Relaxed structures: TiCoNiAl

Films of TiCoNiAl with (110) faces were cut to different thicknesses. Each has the bulk's composition, and bare surfaces. The in-plane lattice was held at the bulk's, and all atoms relaxed.

The (110) surface of TiCoNiAl (P4mm), 4.2 Å film, relaxed in PBE (VASP):
8
Lattice="5.7302 0 0 0 4.2226 0 0 0 15.1113" pbc="T T F"
Al 1.421 0 6.346
Ti 4.373 0 6.467
Ni 2.814 2.111 6.711
Co 5.717 2.111 6.708
Ni 2.814 0 8.4
Co 5.717 0 8.403
Ti 4.373 2.111 8.644
Al 1.421 2.111 8.765

The (110) surface of TiCoNiAl (P4mm), 6.3 Å film, relaxed in PBE (VASP):
12
Lattice="5.7302 0 0 0 4.2226 0 0 0 17.2226" pbc="T T F"
Ti 4.363 0 6.438
Al 1.424 0 6.468
Ni 2.825 2.111 6.651
Co 5.729 2.111 6.688
Ni 2.879 0 8.611
Co 5.644 0 8.611
Al 1.424 2.111 8.611
Ti 4.346 2.111 8.611
Co 5.729 2.111 10.534
Ni 2.825 2.111 10.572
Al 1.424 0 10.755
Ti 4.363 0 10.785

The (110) surface of TiCoNiAl (P4mm), 8.4 Å film, relaxed in PBE (VASP):
16
Lattice="5.7302 0 0 0 4.2226 0 0 0 19.3339" pbc="T T F"
Al 1.419 0 6.425
Ti 4.364 0 6.425
Co 0.011 2.111 6.73
Ni 2.796 2.111 6.675
Ni 2.866 0 8.487
Co 5.68 0 8.571
Ti 4.343 2.111 8.592
Al 1.441 2.111 8.711
Al 1.441 0 10.623
Ti 4.343 0 10.742
Ni 2.866 2.111 10.846
Co 5.68 2.111 10.763
Co 0.011 0 12.604
Ni 2.796 0 12.659
Al 1.419 2.111 12.909
Ti 4.364 2.111 12.909
